Crystal record: NiPd5Ge2Si (Pm)

NiPd5Ge2Si was built from PtPd5Ge2Si (Pm; itself made from Pd2Ge by substitution) by replacing Pt by Ni.

Method
We optimised the atoms and lattice with plane-wave PBE in VASP, keeping the symmetry. For comparison we relaxed it with the machine-learned potential MACE-MPA-0.

Computing times, on virtual CPUs of a shared server
Method | k-points | One run
PBE (VASP) | 6×10×6 | 2.6 min on 6 CPUs
LAK (VASP) | 6×10×6 | 3.3 min on 16 CPUs
MACE-MPA-0 | n/a | under 1 s on 1 CPU
One run is the wall time to compute the 9-atom cell from scratch, at fixed geometry with those k-points, plus any analysis of its bands, orbitals and charges, which differs between methods.

The density of states is a broadened average over interpolated bands, and can be 20% or more from the value at the Fermi level itself. The properties listed below are for a state with no moment on Ni.

Structure
The crystal is monoclinic (Pm). Its primitive cell in POSCAR format:
NiPd5Ge2Si
1.0
3.3351 0 5.7802
0 -3.4192 0
3.3593 0 -5.8587
Si Ge Pd Ni
1 2 5 1
Direct
0.6632 0 0.3287
0.3301 0 0.6587
0.9996 0.5 0.9959
0.9731 0.5 0.3782
0.6177 0.5 0.5912
0.2684 0 0.2648
0.0103 0 0.7321
0.713 0 0.9926
0.4245 0.5 0.0578

Properties
Formation energy (eV/atom): PBE gives −0.500, MACE-MPA-0 gives −0.512
Volume per atom (Å³): PBE gives 14.80, MACE-MPA-0 gives 14.85
Bulk modulus (GPa): MACE-MPA-0 gives 135
Density of states at E_F (states/eV per atom): PBE gives 0.25

It has no band gap in PBE, and the states at the Fermi level are mainly Pd d and Ni d.

Stability
At 0 K, MACE-MPA-0 finds no imaginary vibration in a supercell of 72 atoms.